Relaxed structures: La2Y3LuO9

One point defect at a time was put into La2Y3LuO9: O vacancy (site 6 of 9); O vacancy (site 8 of 9); Y vacancy (site 3 of 3). The perfect cell has 45 atoms. Its lattice was held, and the atoms relaxed.

La2Y3LuO9 (P3m1), relaxed in PBEsol (VASP):
{"group": "P3m1", "cell": {"a": 3.721, "c": 17.557}, "sites": [["La", "1b", "1/3", "2/3", 0.9258], ["La", "1c", "2/3", "1/3", 0.7406], ["Lu", "1b", "1/3", "2/3", 0.2536], ["O", "1a", 0, 0, 0.0151], ["O", "1a", 0, 0, 0.3318], ["O", "1a", 0, 0, 0.6534], ["O", "1b", "1/3", "2/3", 0.1283], ["O", "1b", "1/3", "2/3", 0.443], ["O", "1b", "1/3", "2/3", 0.7838], ["O", "1c", "2/3", "1/3", 0.2244], ["O", "1c", "2/3", "1/3", 0.5396], ["O", "1c", "2/3", "1/3", 0.884], ["Y", "1b", "1/3", "2/3", 0.5712], ["Y", "1c", "2/3", "1/3", 0.0954], ["Y", "1c", "2/3", "1/3", 0.41]]}

A neutral O vacancy (site 6 of 9) in La2Y3LuO9 (P3m1), 45-atom cell, relaxed in r2SCAN (VASP):
{"group": "P31m", "cell": {"a": 6.479, "c": 17.777}, "sites": [["La", "3c", 0, 0.3318, 0.072], ["La", "3c", 0, 0.6587, 0.2568], ["Lu", "3c", 0, 0.3357, 0.7466], ["O", "1a", 0, 0, 0.6676], ["O", "1a", 0, 0, 0.9835], ["O", "2b", "1/3", "2/3", 0.3476], ["O", "2b", "1/3", "2/3", 0.671], ["O", "2b", "1/3", "2/3", 0.9835], ["O", "3c", 0, 0.3267, 0.2151], ["O", "3c", 0, 0.3342, 0.8712], ["O", "3c", 0, 0.3378, 0.5596], ["O", "3c", 0, 0.6633, 0.1136], ["O", "3c", 0, 0.6686, 0.7758], ["O", "3c", 0, 0.6736, 0.4625], ["Y", "3c", 0, 0.3409, 0.4313], ["Y", "3c", 0, 0.6668, 0.9033], ["Y", "3c", 0, 0.67, 0.5916]]}

A neutral O vacancy (site 6 of 9) in La2Y3LuO9 (P3m1), 45-atom cell, relaxed in PBEsol (VASP):
{"group": "P31m", "cell": {"a": 6.445, "c": 17.557}, "sites": [["La", "3c", 0, 0.3315, 0.0723], ["La", "3c", 0, 0.6582, 0.2567], ["Lu", "3c", 0, 0.3362, 0.7464], ["O", "1a", 0, 0, 0.667], ["O", "1a", 0, 0, 0.9844], ["O", "2b", "1/3", "2/3", 0.3469], ["O", "2b", "1/3", "2/3", 0.6707], ["O", "2b", "1/3", "2/3", 0.9843], ["O", "3c", 0, 0.3263, 0.2148], ["O", "3c", 0, 0.3343, 0.8719], ["O", "3c", 0, 0.3382, 0.5592], ["O", "3c", 0, 0.6629, 0.1143], ["O", "3c", 0, 0.6688, 0.7759], ["O", "3c", 0, 0.6741, 0.4618], ["Y", "3c", 0, 0.3412, 0.4306], ["Y", "3c", 0, 0.6668, 0.9041], ["Y", "3c", 0, 0.6705, 0.5914]]}

A neutral O vacancy (site 8 of 9) in La2Y3LuO9 (P3m1), 45-atom cell, relaxed in r2SCAN (VASP):
{"group": "P31m", "cell": {"a": 6.479, "c": 17.777}, "sites": [["La", "1a", 0, 0, 0.0728], ["La", "2b", "1/3", "2/3", 0.0738], ["La", "3c", 0, 0.3331, 0.2591], ["Lu", "1a", 0, 0, 0.746], ["Lu", "2b", "1/3", "2/3", 0.7468], ["O", "1a", 0, 0, 0.2165], ["O", "1a", 0, 0, 0.559], ["O", "2b", "1/3", "2/3", 0.2164], ["O", "2b", "1/3", "2/3", 0.5564], ["O", "2b", "1/3", "2/3", 0.8711], ["O", "3c", 0, 0.3268, 0.7771], ["O", "3c", 0, 0.3327, 0.4608], ["O", "3c", 0, 0.334, 0.1151], ["O", "3c", 0, 0.6554, 0.6692], ["O", "3c", 0, 0.6661, 0.3471], ["O", "3c", 0, 0.6712, 0.9836], ["Y", "1a", 0, 0, 0.4297], ["Y", "2b", "1/3", "2/3", 0.4287], ["Y", "3c", 0, 0.3345, 0.9038], ["Y", "3c", 0, 0.3357, 0.59]]}

A neutral O vacancy (site 8 of 9) in La2Y3LuO9 (P3m1), 45-atom cell, relaxed in PBEsol (VASP):
{"group": "P31m", "cell": {"a": 6.445, "c": 17.557}, "sites": [["La", "1a", 0, 0, 0.0729], ["La", "2b", "1/3", "2/3", 0.0742], ["La", "3c", 0, 0.333, 0.259], ["Lu", "1a", 0, 0, 0.7459], ["Lu", "2b", "1/3", "2/3", 0.7468], ["O", "1a", 0, 0, 0.216], ["O", "1a", 0, 0, 0.5586], ["O", "2b", "1/3", "2/3", 0.216], ["O", "2b", "1/3", "2/3", 0.556], ["O", "2b", "1/3", "2/3", 0.8716], ["O", "3c", 0, 0.3259, 0.7776], ["O", "3c", 0, 0.3328, 0.4602], ["O", "3c", 0, 0.3336, 0.1158], ["O", "3c", 0, 0.6543, 0.6691], ["O", "3c", 0, 0.6662, 0.3465], ["O", "3c", 0, 0.6699, 0.9842], ["Y", "1a", 0, 0, 0.4291], ["Y", "2b", "1/3", "2/3", 0.428], ["Y", "3c", 0, 0.3358, 0.5897], ["Y", "3c", 0, 0.3358, 0.9047]]}

A neutral Y vacancy (site 3 of 3) in La2Y3LuO9 (P3m1), 45-atom cell, spin-polarized, relaxed in r2SCAN (VASP):
{"group": "P31m", "cell": {"a": 6.479, "c": 17.777}, "sites": [["La", "1a", 0, 0, 0.2638], ["La", "2b", "1/3", "2/3", 0.259], ["La", "3c", 0, 0.6672, 0.0738], ["Lu", "3c", 0, 0.6627, 0.7482], ["O", "1a", 0, 0, 0.1148], ["O", "1a", 0, 0, 0.4566], ["O", "1a", 0, 0, 0.7308], ["O", "2b", "1/3", "2/3", 0.1188], ["O", "2b", "1/3", "2/3", 0.4624], ["O", "2b", "1/3", "2/3", 0.7758], ["O", "3c", 0, 0.3386, 0.3475], ["O", "3c", 0, 0.3773, 0.993], ["O", "3c", 0, 0.3811, 0.6668], ["O", "3c", 0, 0.6557, 0.869], ["O", "3c", 0, 0.672, 0.2174], ["O", "3c", 0, 0.6777, 0.5577], ["Y", "1a", 0, 0, 0.594], ["Y", "2b", "1/3", "2/3", 0.5911], ["Y", "2b", "1/3", "2/3", 0.9058], ["Y", "3c", 0, 0.666, 0.4297]]}

A neutral Y vacancy (site 3 of 3) in La2Y3LuO9 (P3m1), 45-atom cell, spin-polarized, relaxed in PBEsol (VASP):
{"group": "P31m", "cell": {"a": 6.445, "c": 17.557}, "sites": [["La", "1a", 0, 0, 0.2635], ["La", "2b", "1/3", "2/3", 0.2586], ["La", "3c", 0, 0.6674, 0.0728], ["Lu", "3c", 0, 0.6624, 0.7493], ["O", "1a", 0, 0, 0.1164], ["O", "1a", 0, 0, 0.4558], ["O", "1a", 0, 0, 0.7309], ["O", "2b", "1/3", "2/3", 0.1198], ["O", "2b", "1/3", "2/3", 0.4619], ["O", "2b", "1/3", "2/3", 0.7747], ["O", "3c", 0, 0.3382, 0.3468], ["O", "3c", 0, 0.3756, 0.995], ["O", "3c", 0, 0.3793, 0.666], ["O", "3c", 0, 0.6534, 0.8697], ["O", "3c", 0, 0.672, 0.2171], ["O", "3c", 0, 0.6778, 0.5572], ["Y", "1a", 0, 0, 0.5949], ["Y", "2b", "1/3", "2/3", 0.5915], ["Y", "2b", "1/3", "2/3", 0.9056], ["Y", "3c", 0, 0.6657, 0.4293]]}
